Computed properties of Pb4SnSe2STe2 (Amm2)

This crystal was modelled from Pb4SnSe3Te2 (I4mm; itself made from PbSe by substitution) by replacing 33.3% of the Se by S in an ordered pattern.

We optimised the atoms and lattice with plane-wave r2SCAN in VASP, keeping the symmetry. We then ran the hybrid HSE06 (VASP) on the result.

Computing times, on virtual CPUs of a shared AMD EPYC server
Method | k-points | One run
r2SCAN (VASP) | 4×4×4 | not given
r2SCAN (GPAW) | 4×4×4 | 34 min on 8 CPUs
HSE06 (VASP) | 2×2×2 | not given
One run is the wall time to compute the 20-atom cell from scratch, at fixed geometry with those k-points, plus any analysis of its bands, orbitals and charges, which differs between methods.

A machine-learned potential finds that this structure, once disturbed, distorts and gains at least 15 meV per atom. Spin-orbit coupling is left out of the properties listed below, though the crystal holds Pb and Te. The formation energy's elemental references include the S8 molecule.

data_Pb4SnSe2STe2
_symmetry_space_group_name_H-M 'Amm2'
_symmetry_Int_Tables_number 38
_cell_length_a 6.291
_cell_length_b 6.292
_cell_length_c 31.369
_cell_angle_alpha 90
_cell_angle_beta 90
_cell_angle_gamma 90
loop_
_atom_site_label
_atom_site_fract_x
_atom_site_fract_y
_atom_site_fract_z
Se1 0 0 0.3053
S1 0.5 0 0.8048
Se2 0.5 0 0.4051
Se3 0 0 0.9047
S2 0 0 0.4974
Se4 0.5 0 0.9976
Sn1 0 0 0.9945
Sn2 0.5 0 0.495
Te1 0 0 0.1011
Te2 0.5 0 0.6026
Te3 0.5 0 0.2035
Te4 0 0 0.7029
Pb1 0.5 0 0.0917
Pb2 0 0 0.5875
Pb3 0 0 0.2018
Pb4 0.5 0 0.704
Pb5 0.5 0 0.3023
Pb6 0 0 0.8016
Pb7 0 0 0.4013
Pb8 0.5 0 0.8954

Property | r2SCAN | HSE06
Band gap (eV) | 0.55 | 0.78
Formation energy (eV/atom) | −0.511 | n/a
Volume per atom (Å³) | 31.04 | n/a
Harmonic-mean electron mass (m_e) | 0.434 | n/a

In r2SCAN the gap is nearly direct in this ordered cell; the valence edge is mainly Te p and Pb s. PBEsol in the program VASP disagrees on the band gap, giving 0.09 eV.

At 0 K, the machine-learned potential MACE-MPA-0 finds it unstable, with imaginary vibration at the zone centre (down to 130i cm⁻¹).